Relaxed structures: SnGe4C

In SnGe4C, one Sn atom in 4 was replaced by Ga, In or Sb. All runs used one cell of 24 atoms, in which the atoms and the lattice relaxed.

SnGe4C (P3m1), relaxed in LDA (CP2K):
{"group": "P3m1", "cell": {"a": 3.809, "c": 9.53}, "sites": [["C", "1c", "2/3", "1/3", 0.4148], ["Ge", "1a", 0, 0, 0.1037], ["Ge", "1a", 0, 0, 0.3581], ["Ge", "1b", "1/3", "2/3", 0.0132], ["Ge", "1c", "2/3", "1/3", 0.6187], ["Sn", "1b", "1/3", "2/3", 0.7414]]}

Ga substituting for Sn in SnGe4C (P3m1), 1 in 4, relaxed in r2SCAN (VASP):
{"group": "P3m1", "cell": {"a": 7.666, "c": 9.675}, "sites": [["C", "1c", "2/3", "1/3", 0.4137], ["C", "3d", 0.1651, 0.3303, 0.4175], ["Ga", "1a", 0, 0, 0.7421], ["Ge", "1a", 0, 0, 0.9949], ["Ge", "1b", "1/3", "2/3", 0.1059], ["Ge", "1b", "1/3", "2/3", 0.3609], ["Ge", "1c", "2/3", "1/3", 0.6174], ["Ge", "3d", 0.157, 0.314, 0.6212], ["Ge", "3d", 0.3262, 0.1631, 0.1014], ["Ge", "3d", 0.3295, 0.1648, 0.3559], ["Ge", "3d", 0.5006, 0.0012, 0.0148], ["Sn", "3d", 0.0048, 0.5024, 0.7442]]}

Ga substituting for Sn in SnGe4C (P3m1), 1 in 4, relaxed in PBEsol (GPAW):
{"group": "P3m1", "cell": {"a": 7.625, "c": 9.729}, "sites": [["C", "1c", "2/3", "1/3", 0.4129], ["C", "3d", 0.1648, 0.3296, 0.4153], ["Ga", "1a", 0, 0, 0.7457], ["Ge", "1a", 0, 0, 0.9969], ["Ge", "1b", "1/3", "2/3", 0.1076], ["Ge", "1b", "1/3", "2/3", 0.3618], ["Ge", "1c", "2/3", "1/3", 0.6164], ["Ge", "3d", 0.1564, 0.3127, 0.6184], ["Ge", "3d", 0.3267, 0.1634, 0.1034], ["Ge", "3d", 0.3298, 0.1649, 0.357], ["Ge", "3d", 0.5005, 0.001, 0.0139], ["Sn", "3d", 0.0064, 0.5032, 0.7449]]}

Ga substituting for Sn in SnGe4C (P3m1), 1 in 4, relaxed in LDA (CP2K):
{"group": "P3m1", "cell": {"a": 7.524, "c": 9.52}, "sites": [["C", "1c", "2/3", "1/3", 0.4149], ["C", "3d", 0.1653, 0.3306, 0.4177], ["Ga", "1a", 0, 0, 0.7434], ["Ge", "1a", 0, 0, 0.9962], ["Ge", "1b", "1/3", "2/3", 0.1056], ["Ge", "1b", "1/3", "2/3", 0.3604], ["Ge", "1c", "2/3", "1/3", 0.6188], ["Ge", "3d", 0.1571, 0.3143, 0.6213], ["Ge", "3d", 0.3269, 0.1634, 0.1017], ["Ge", "3d", 0.3306, 0.1653, 0.3558], ["Ge", "3d", 0.5006, 0.0012, 0.0139], ["Sn", "3d", 0.005, 0.5025, 0.7432]]}

In substituting for Sn in SnGe4C (P3m1), 1 in 4, relaxed in r2SCAN (VASP):
{"group": "P3m1", "cell": {"a": 7.701, "c": 9.799}, "sites": [["C", "1c", "2/3", "1/3", 0.4169], ["C", "3d", 0.1687, 0.3375, 0.4134], ["Ge", "1a", 0, 0, 0.0175], ["Ge", "1b", "1/3", "2/3", 0.1037], ["Ge", "1b", "1/3", "2/3", 0.356], ["Ge", "1c", "2/3", "1/3", 0.6191], ["Ge", "3d", 0.1636, 0.3271, 0.6135], ["Ge", "3d", 0.3344, 0.1672, 0.1051], ["Ge", "3d", 0.3381, 0.1691, 0.3569], ["Ge", "3d", 0.5, 0.0001, 0.0127], ["In", "1a", 0, 0, 0.7541], ["Sn", "3d", 0.0029, 0.5014, 0.7427]]}

In substituting for Sn in SnGe4C (P3m1), 1 in 4, relaxed in PBEsol (GPAW):
{"group": "P3m1", "cell": {"a": 7.649, "c": 9.841}, "sites": [["C", "1c", "2/3", "1/3", 0.4162], ["C", "3d", 0.1683, 0.3366, 0.4115], ["Ge", "1a", 0, 0, 0.0182], ["Ge", "1b", "1/3", "2/3", 0.1055], ["Ge", "1b", "1/3", "2/3", 0.357], ["Ge", "1c", "2/3", "1/3", 0.6182], ["Ge", "3d", 0.0003, 0.5001, 0.0118], ["Ge", "3d", 0.1624, 0.3247, 0.6117], ["Ge", "3d", 0.3353, 0.1676, 0.1066], ["Ge", "3d", 0.3381, 0.169, 0.3576], ["In", "1a", 0, 0, 0.7568], ["Sn", "3d", 0.0044, 0.5022, 0.7435]]}

In substituting for Sn in SnGe4C (P3m1), 1 in 4, relaxed in LDA (CP2K):
{"group": "P3m1", "cell": {"a": 7.554, "c": 9.642}, "sites": [["C", "1c", "2/3", "1/3", 0.4177], ["C", "3d", 0.1687, 0.3375, 0.4135], ["Ge", "1a", 0, 0, 0.0194], ["Ge", "1b", "1/3", "2/3", 0.1036], ["Ge", "1b", "1/3", "2/3", 0.3556], ["Ge", "1c", "2/3", "1/3", 0.6199], ["Ge", "3d", 0.0001, 0.5001, 0.0119], ["Ge", "3d", 0.1635, 0.327, 0.6135], ["Ge", "3d", 0.3354, 0.1677, 0.1054], ["Ge", "3d", 0.3384, 0.1692, 0.3568], ["In", "1a", 0, 0, 0.7558], ["Sn", "3d", 0.0028, 0.5014, 0.7416]]}

Sb substituting for Sn in SnGe4C (P3m1), 1 in 4, relaxed in r2SCAN (VASP):
{"group": "P3m1", "cell": {"a": 7.841, "c": 9.625}, "sites": [["C", "1c", "2/3", "1/3", 0.4079], ["C", "3d", 0.1485, 0.297, 0.4136], ["Ge", "1a", 0, 0, 0.0172], ["Ge", "1b", "1/3", "2/3", 0.1107], ["Ge", "1b", "1/3", "2/3", 0.3705], ["Ge", "1c", "2/3", "1/3", 0.611], ["Ge", "3d", 0.0031, 0.5015, 0.0155], ["Ge", "3d", 0.1675, 0.3349, 0.616], ["Ge", "3d", 0.3087, 0.1543, 0.3585], ["Ge", "3d", 0.3335, 0.1667, 0.1029], ["Sb", "1a", 0, 0, 0.7431], ["Sn", "3d", 0.5023, 0.0047, 0.74]]}

Sb substituting for Sn in SnGe4C (P3m1), 1 in 4, relaxed in PBEsol (GPAW):
{"group": "P3m1", "cell": {"a": 7.794, "c": 9.643}, "sites": [["C", "1c", "2/3", "1/3", 0.4056], ["C", "3d", 0.1503, 0.3006, 0.412], ["Ge", "1a", 0, 0, 0.0158], ["Ge", "1b", "1/3", "2/3", 0.1141], ["Ge", "1b", "1/3", "2/3", 0.3744], ["Ge", "1c", "2/3", "1/3", 0.6092], ["Ge", "3d", 0.004, 0.502, 0.0154], ["Ge", "3d", 0.1683, 0.3365, 0.615], ["Ge", "3d", 0.3112, 0.1556, 0.3588], ["Ge", "3d", 0.3336, 0.1668, 0.1034], ["Sb", "1a", 0, 0, 0.7424], ["Sn", "3d", 0.5026, 0.0053, 0.7416]]}

Sb substituting for Sn in SnGe4C (P3m1), 1 in 4, relaxed in LDA (CP2K):
{"group": "P3m1", "cell": {"a": 7.693, "c": 9.456}, "sites": [["C", "1c", "2/3", "1/3", 0.4105], ["C", "3d", 0.1477, 0.2954, 0.4136], ["Ge", "1a", 0, 0, 0.0186], ["Ge", "1b", "1/3", "2/3", 0.1122], ["Ge", "1b", "1/3", "2/3", 0.3727], ["Ge", "1c", "2/3", "1/3", 0.6132], ["Ge", "3d", 0.004, 0.502, 0.0147], ["Ge", "3d", 0.1681, 0.3362, 0.6157], ["Ge", "3d", 0.3106, 0.1553, 0.3579], ["Ge", "3d", 0.3345, 0.1673, 0.1024], ["Sb", "1a", 0, 0, 0.7435], ["Sn", "3d", 0.502, 0.004, 0.7389]]}
